Mg2SnCdO4 (I4mm)

This crystal was modelled from Mg2SnGeO4 (Cm; itself made from SnO by substitution) by replacing Ge by Cd.

Method
PBEsol: plane-wave DFT (VASP), gave the structure
mBJ: DFT with a model potential (VASP), at the PBEsol geometry

Computing times, on virtual CPUs of a shared server
Method | k-points | One run
PBEsol (VASP) | 9×9×3 | 2.6 min on 1 CPU
mBJ (VASP) | 9×9×3 | 4.1 min on 1 CPU
One run is the wall time to compute the 8-atom cell from scratch, at fixed geometry with those k-points, plus any analysis of its bands, orbitals and charges, which differs between methods.

An atom moved by 0.8 Å as the cell relaxed, so its bonds may not be those that it was built with. The cell's proportions changed by 22% as it relaxed. A machine-learned potential finds that this structure, once disturbed, distorts and gains at least 30 meV per atom.

Properties
Property | Method and value
Band gap (eV) | PBEsol gives 0.78, mBJ gives 1.81
Formation energy (eV/atom) | PBEsol gives −1.766
Volume per atom (Å³) | PBEsol gives 12.66
Harmonic-mean electron mass (m_e) | PBEsol gives 0.278

In PBEsol the gap is indirect. Local-orbital PBE in the program CP2K has no result, as it failed a test of convergence. The machine-learned potential MACE-MPA-0 has no result, as it relaxes the parent to another structure.

Structure
data_Mg2SnCdO4
_symmetry_space_group_name_H-M 'I4mm'
_symmetry_Int_Tables_number 107
_cell_length_a 3.131
_cell_length_b 3.131
_cell_length_c 20.658
_cell_angle_alpha 90
_cell_angle_beta 90
_cell_angle_gamma 90
loop_
_atom_site_label
_atom_site_fract_x
_atom_site_fract_y
_atom_site_fract_z
O1 0 0 0.3412
O2 0 0 0.5622
O3 0 0 0.9301
O4 0 0 0.1627
Mg1 0 0 0.0671
Mg2 0 0 0.6686
Cd1 0 0 0.4511
Sn1 0 0 0.817

Mg has 5 O at 1.97 to 2.22 Å; Cd has 6 O at 2.26 to 2.29 Å; Sn has 5 O at 2.27 to 2.34 Å.